Ni3Sn3Sb (Cm)

The starting structure is that of Ni3Sn4 (C2/m), with 1/4 of the Sn replaced by Sb in one ordered arrangement.

How was it computed?
The geometry is from PBE (VASP, 450 eV cutoff) under symmetry constraints. Values from the machine-learned potential PET-OMat-S follow a separate relaxation.

Computing times, on virtual CPUs of a shared server
Method | k-points | One run
PBE (VASP) | 9×9×7 | 3.5 min on 4 CPUs
r2SCAN (VASP) | 9×9×7 | 5 min on 12 CPUs
PET-OMat-S | n/a | under 1 s on 1 CPU
One run is the wall time to compute the 7-atom cell from scratch, at fixed geometry with those k-points, plus any analysis of its bands, orbitals and charges, which differs between methods.

The density of states is a broadened average over interpolated bands, and can be 20% or more from the value at the Fermi level itself. The properties listed below are for a state with no moment on Ni.

What does the calculation predict?
Property | PBE | PET-OMat-S
Formation energy (eV/atom) | −0.219 | −0.227
Volume per atom (Å³) | 18.46 | 18.29
Bulk modulus (GPa) | n/a | 100
Density of states at E_F (states/eV per atom) | 0.45 | n/a

It has no band gap in PBE, and the states at the Fermi level are mainly Ni d.

What is known of its stability?
At 0 K, PET-OMat-S finds no imaginary vibration in a supercell of 56 atoms.

Where are the atoms?
The crystal is monoclinic (Cm). Its primitive cell in fractional coordinates:
a, b, c = 6.476, 6.476, 5.323 Å; α, β, γ = 104.33°, 104.33°, 36.83°
Ni 0.0019 0.0019 0.0029
Ni 0.2155 0.2155 0.3353
Ni 0.7824 0.7824 0.6596
Sn 0.427 0.427 0.6897
Sn 0.1728 0.1728 0.8142
Sn 0.8282 0.8282 0.1841
Sb 0.5723 0.5723 0.3142